Relaxed structures: TaRuNiAl

In TaRuNiAl, every Ta atom was replaced by Ti or Nb. Each began in the structure of TaRuNiAl, and the atoms and the lattice relaxed within its symmetry.

TaRuNiAl (P4mm), relaxed in r2SCAN (VASP):
{"group": "P4mm", "cell": {"a": 2.993, "c": 6.217}, "sites": [["Al", "1a", 0, 0, 0.9915], ["Ni", "1b", 0.5, 0.5, 0.7706], ["Ru", "1b", 0.5, 0.5, 0.2387], ["Ta", "1a", 0, 0, 0.4992]]}

TaRuNiAl (P4mm), relaxed in AM05 (SIESTA):
{"group": "P4mm", "cell": {"a": 2.983, "c": 6.188}, "sites": [["Al", "1a", 0, 0, 0.9916], ["Ni", "1b", 0.5, 0.5, 0.7686], ["Ru", "1b", 0.5, 0.5, 0.24], ["Ta", "1a", 0, 0, 0.4998]]}

TiRuNiAl (P4mm), relaxed in r2SCAN (VASP):
{"group": "P4mm", "cell": {"a": 3.049, "c": 5.724}, "sites": [["Al", "1a", 0, 0, 0.9928], ["Ni", "1b", 0.5, 0.5, 0.7542], ["Ru", "1b", 0.5, 0.5, 0.2524], ["Ti", "1a", 0, 0, 0.5007]]}

NbRuNiAl (P4mm), relaxed in r2SCAN (VASP):
{"group": "P4mm", "cell": {"a": 2.985, "c": 6.247}, "sites": [["Al", "1a", 0, 0, 0.9917], ["Nb", "1a", 0, 0, 0.4975], ["Ni", "1b", 0.5, 0.5, 0.7741], ["Ru", "1b", 0.5, 0.5, 0.2368]]}
